Relaxed structures: GeSiN2O

In GeSiN2O, every Ge atom was replaced by Ti or Zr. Each began in the structure of GeSiN2O, and the atoms and the lattice relaxed within its symmetry.

GeSiN2O (Cc), relaxed in PBE (CP2K):
{"group": "Cc", "cell": {"a": 9.215, "b": 5.686, "c": 5.027, "beta": 90.8}, "sites": [["Ge", "4a", 0.3226, 0.3415, 0.7767], ["N", "4a", 0.211, 0.1137, 0.6076], ["N", "4a", 0.2865, 0.3629, 0.1349], ["O", "4a", 0.0065, 0.2304, 0.2029], ["Si", "4a", 0.1734, 0.1498, 0.2705]]}

ZrSiN2O (Cc), held on the lattice of GeSiN2O, relaxed in r2SCAN (VASP):
{"group": "Cc", "cell": {"a": 9.123, "b": 5.64, "c": 4.984, "beta": 90.8}, "sites": [["N", "4a", 0.1908, 0.0452, 0.5434], ["N", "4a", 0.3071, 0.3694, 0.1944], ["O", "4a", 0.0164, 0.3323, 0.2154], ["Si", "4a", 0.1655, 0.1833, 0.2539], ["Zr", "4a", 0.3202, 0.2807, 0.7856]]}

ZrSiN2O (Cc), held on the lattice of GeSiN2O, relaxed in PBE (CP2K):
{"group": "Cc", "cell": {"a": 9.214, "b": 5.683, "c": 5.026, "beta": 90.79}, "sites": [["N", "4a", 0.1942, 0.043, 0.541], ["N", "4a", 0.3046, 0.3717, 0.1925], ["O", "4a", 0.0158, 0.3281, 0.2189], ["Si", "4a", 0.1656, 0.1827, 0.2537], ["Zr", "4a", 0.3198, 0.2806, 0.7866]]}
